Ba2CdSnH8 (P4mm)

This crystal was derived from Ba2PbSnF8 (P4mm; itself made from BaSnF4 by substitution) by replacing F by H, then replacing Pb by Cd.

Method
The geometry is from PBE+D3(BJ) (Quantum ESPRESSO, 50 Ry cutoff) under symmetry constraints.

Computing times, on virtual CPUs of a shared server
Method | k-points | One run
PBE+D3(BJ) (Quantum ESPRESSO) | 8×8×3 | 2.2 min on 2 CPUs
One run is the wall time to compute the 12-atom cell from scratch, at fixed geometry with those k-points, plus any analysis of its bands, orbitals and charges, which differs between methods.

A machine-learned potential finds that this structure, once disturbed, distorts and gains at least 6 meV per atom. The density of states is a broadened average over interpolated bands, and can be 20% or more from the value at the Fermi level itself.

Structure
data_Ba2CdSnH8
_symmetry_space_group_name_H-M 'P4mm'
_symmetry_Int_Tables_number 99
_cell_length_a 4.125
_cell_length_b 4.125
_cell_length_c 9.998
_cell_angle_alpha 90
_cell_angle_beta 90
_cell_angle_gamma 90
loop_
_atom_site_label
_atom_site_fract_x
_atom_site_fract_y
_atom_site_fract_z
H1 0 0.5 0.8479
H2 0 0.5 0.1326
H3 0 0.5 0.498
H4 0 0 0.3328
H5 0.5 0.5 0.6951
Sn1 0.5 0.5 0.8898
Ba1 0 0 0.6443
Ba2 0.5 0.5 0.3413
Cd1 0 0 0.1397

Properties
Property | PBE+D3(BJ)
Formation energy (eV/atom) | −0.167
Volume per atom (Å³) | 14.18
Density of states within 0.4 eV of E_F (states/eV per atom) | 0.07

It has no band gap in PBE+D3(BJ).